Relaxed structures: Cu

The outermost plane of Cu on both faces of a (0001) film of Cu was replaced by Rh, Pd or Ir. The film has 6 atoms in its cell. They relaxed, at the in-plane lattice that an earlier step gave it.

A (0001) film of Cu, about 13 Å thick, relaxed in PBE (Quantum ESPRESSO):
6
Lattice="2.5774 0 0 -1.2887 2.2321 0 0 0 23.5141" pbc="T T F"
Cu 1.289 0.744 6.553
Cu 0 1.488 8.627
Cu 1.289 0.744 10.713
Cu 0 1.488 12.801
Cu 1.289 0.744 14.887
Cu 0 1.488 16.961

A (0001) film of Cu, about 13 Å thick, with Rh for the outermost Cu, relaxed in PBE (Quantum ESPRESSO):
6
Lattice="2.5774 0 0 -1.2887 2.2321 0 0 0 23.4737" pbc="T T F"
Rh 1.289 0.744 6.403
Cu 0 1.488 8.591
Cu 1.289 0.744 10.683
Cu 0 1.488 12.791
Cu 1.289 0.744 14.883
Rh 0 1.488 17.07

A (0001) film of Cu, about 13 Å thick, with Pd for the outermost Cu, relaxed in PBE (Quantum ESPRESSO):
6
Lattice="2.5774 0 0 -1.2887 2.2321 0 0 0 23.4737" pbc="T T F"
Pd 1.289 0.744 6.386
Cu 0 1.488 8.603
Cu 1.289 0.744 10.689
Cu 0 1.488 12.785
Cu 1.289 0.744 14.871
Pd 0 1.488 17.088

A (0001) film of Cu, about 13 Å thick, with Ir for the outermost Cu, relaxed in PBE (Quantum ESPRESSO):
6
Lattice="2.5774 0 0 -1.2887 2.2321 0 0 0 23.4737" pbc="T T F"
Ir 1.289 0.744 6.369
Cu 0 1.488 8.584
Cu 1.289 0.744 10.678
Cu 0 1.488 12.796
Cu 1.289 0.744 14.89
Ir 0 1.488 17.105
